Crystal record: Ni3In2Te2 (R-3m)

The starting structure is a calculated one from the Alexandria database (agm005556309).

How was it computed?
We optimised the atoms and lattice with plane-wave r2SCAN in our DFT code, keeping the symmetry. We then ran the hybrid HSE06 (our DFT code) on the result. For comparison we relaxed it with PBEsol (our DFT code) and the machine-learned potential SevenNet-0.

Computing times, on virtual CPUs of a shared AMD EPYC server
Method | k-points | One run
r2SCAN (our DFT code) | 9×9×9 | 74 s on 1 CPU
r2SCAN (GPAW) | 9×9×9 | not given
PBEsol (our DFT code) | 9×9×9 | 50 s on 1 CPU
r2SCAN+rVV10 (VASP) | 9×9×9 | not given
HSE06 (our DFT code) | 7×7×7 | 35 s on 8 CPUs
SevenNet-0 | n/a | under 1 s on 1 CPU
One run is the wall time to compute the 7-atom cell from scratch, at fixed geometry with those k-points, plus any analysis of its bands, orbitals and charges, which differs between methods.

The properties listed below are for a state with no moment on Ni. HSE06 tends to make a metal's bands too wide and its moments too large, so a GGA is often nearer to measurement. The density of states is a broadened average over interpolated bands, and can be 20% or more from the value at the Fermi level itself.

Where are the atoms?
The crystal is trigonal, R-3m (No. 166, hexagonal axes), with a = 5.470 Å, c = 15.564 Å. Its sites are Ni 9d (0, 1/2, 1/2); In 3a (0, 0, 0), 3b (0, 0, 1/2); Te 6c (0, 0, 0.2862).

What does the calculation predict?
Property | Method and value
Formation energy (eV/atom) | r2SCAN gives −0.137, PBEsol gives −0.158, SevenNet-0 gives −0.238
Volume per atom (Å³) | r2SCAN gives 19.21, PBEsol gives 18.49, SevenNet-0 gives 19.53
Bulk modulus (GPa) | PBEsol gives 80, SevenNet-0 gives 54
Density of states at E_F (states/eV per atom) | r2SCAN gives 0.51, HSE06 gives 0.37, PBEsol gives 0.49
Shear modulus (GPa) | PBEsol gives 37, SevenNet-0 gives 17
Debye temperature from elasticity (K) | PBEsol gives 263, SevenNet-0 gives 179
Highest phonon at Γ (cm⁻¹) | PBEsol gives 300, SevenNet-0 gives 280

It has no band gap in r2SCAN, and the states at the Fermi level are mainly Ni d. It has none in HSE06 either.

What is known of its stability?
At 0 K, PBEsol finds it unstable, with imaginary vibration at the zone centre (down to 29i cm⁻¹).